Crystal record: FeCoNiAl (P4mm)

The starting structure is that of CoFe (Pm-3m), with 1/2 of the Fe replaced by Al and 1/2 of the Co replaced by Ni in one ordered arrangement.

Method
PBEsol: plane-wave DFT (GPAW), gave the structure
PET-OMat-S: machine-learned potential, relaxed for itself

Computing times, on virtual CPUs of a shared server
Method | k-points | One run
PBEsol (GPAW) | 13×13×7 | 7.5 min on 4 CPUs
PET-OMat-S | n/a | under 1 s on 1 CPU
One run is the wall time to compute the 4-atom cell from scratch, at fixed geometry with those k-points, plus any analysis of its bands, orbitals and charges, which differs between methods.

The density of states is a broadened average over interpolated bands, and can be 20% or more from the value at the Fermi level itself. The Fermi velocity is from interpolated bands, which at times puts it 10 to 20% too low. Bulk FeCoNiAl was computed with parallel spins. At its relaxed geometry under PBEsol, one antiparallel start ends within 15 meV per magnetic atom, so the true order is left open.

Structure
data_FeCoNiAl
_symmetry_space_group_name_H-M 'P4mm'
_symmetry_Int_Tables_number 99
_cell_length_a 2.877
_cell_length_b 2.877
_cell_length_c 5.521
_cell_angle_alpha 90
_cell_angle_beta 90
_cell_angle_gamma 90
loop_
_atom_site_label
_atom_site_fract_x
_atom_site_fract_y
_atom_site_fract_z
Al1 0 0 0.5016
Fe1 0 0 0.0046
Co1 0.5 0.5 0.2404
Ni1 0.5 0.5 0.7534

Stability
At 0 K, PET-OMat-S finds no imaginary vibration in a supercell of 16 atoms.

Properties
Property | PBEsol | PET-OMat-S
Formation energy (eV/atom) | −0.283 | −0.306
Spin moment per atom (μB) | 1.11 | n/a
Volume per atom (Å³) | 11.43 | 11.77
Bulk modulus (GPa) | n/a | 160
Density of states at E_F (states/eV per atom) | 0.88 | n/a
Mean Fermi velocity (10⁵ m/s) | 2.4 | n/a

It has no band gap in PBEsol, and the states at the Fermi level are mainly Fe d, Ni d and Co d.